Relaxed structures: MgCdSe2

One point defect at a time was put into MgCdSe2: Mg vacancy; Cd-on-Mg antisite; Mg-on-Cd antisite. The perfect cell has 32 atoms. Its lattice was held, and the atoms relaxed.

A neutral Mg vacancy in MgCdSe2 (I-42d), 32-atom cell, spin-polarized, relaxed in PBEsol (VASP):
{"group": "I-4", "cell": {"a": 8.487, "c": 24.116}, "sites": [["Cd", "4e", 0, 0, 0.2522], ["Cd", "4f", 0, 0.5, 0.5019], ["Cd", "8g", 0.242, 0.2512, 0.3726], ["Mg", "2a", 0, 0, 0], ["Mg", "2b", 0, 0, 0.5], ["Mg", "2d", 0, 0.5, 0.75], ["Mg", "8g", 0.2435, 0.746, 0.3722], ["Se", "8g", 0.003, 0.7313, 0.307], ["Se", "8g", 0.004, 0.247, 0.0624], ["Se", "8g", 0.004, 0.7466, 0.8125], ["Se", "8g", 0.006, 0.2431, 0.5644]]}

A neutral Cd-on-Mg antisite in MgCdSe2 (I-42d), 32-atom cell, relaxed in PBEsol (VASP):
{"group": "I-4", "cell": {"a": 8.487, "c": 24.116}, "sites": [["Cd", "2c", 0, 0.5, 0.25], ["Cd", "4e", 0, 0, 0.2496], ["Cd", "4f", 0, 0.5, 0.0009], ["Cd", "8g", 0.2481, 0.2517, 0.8756], ["Mg", "2a", 0, 0, 0], ["Mg", "2b", 0, 0, 0.5], ["Mg", "2d", 0, 0.5, 0.75], ["Mg", "8g", 0.2487, 0.75, 0.8754], ["Se", "8g", 0.0045, 0.2441, 0.0627], ["Se", "8g", 0.0046, 0.7501, 0.3141], ["Se", "8g", 0.0053, 0.7446, 0.8125], ["Se", "8g", 0.0061, 0.2458, 0.5618]]}

A neutral Mg-on-Cd antisite in MgCdSe2 (I-42d), 32-atom cell, relaxed in PBEsol (VASP):
{"group": "I-4", "cell": {"a": 8.487, "c": 24.116}, "sites": [["Cd", "2a", 0, 0, 0], ["Cd", "2b", 0, 0, 0.5], ["Cd", "2c", 0, 0.5, 0.25], ["Cd", "8g", 0.2483, 0.7484, 0.8744], ["Mg", "2d", 0, 0.5, 0.75], ["Mg", "4e", 0, 0, 0.2494], ["Mg", "4f", 0, 0.5, 0.0008], ["Mg", "8g", 0.2488, 0.2501, 0.8746], ["Se", "8g", 0.0042, 0.7459, 0.0632], ["Se", "8g", 0.005, 0.2445, 0.3124], ["Se", "8g", 0.0056, 0.7441, 0.5623], ["Se", "8g", 0.0057, 0.2502, 0.8108]]}
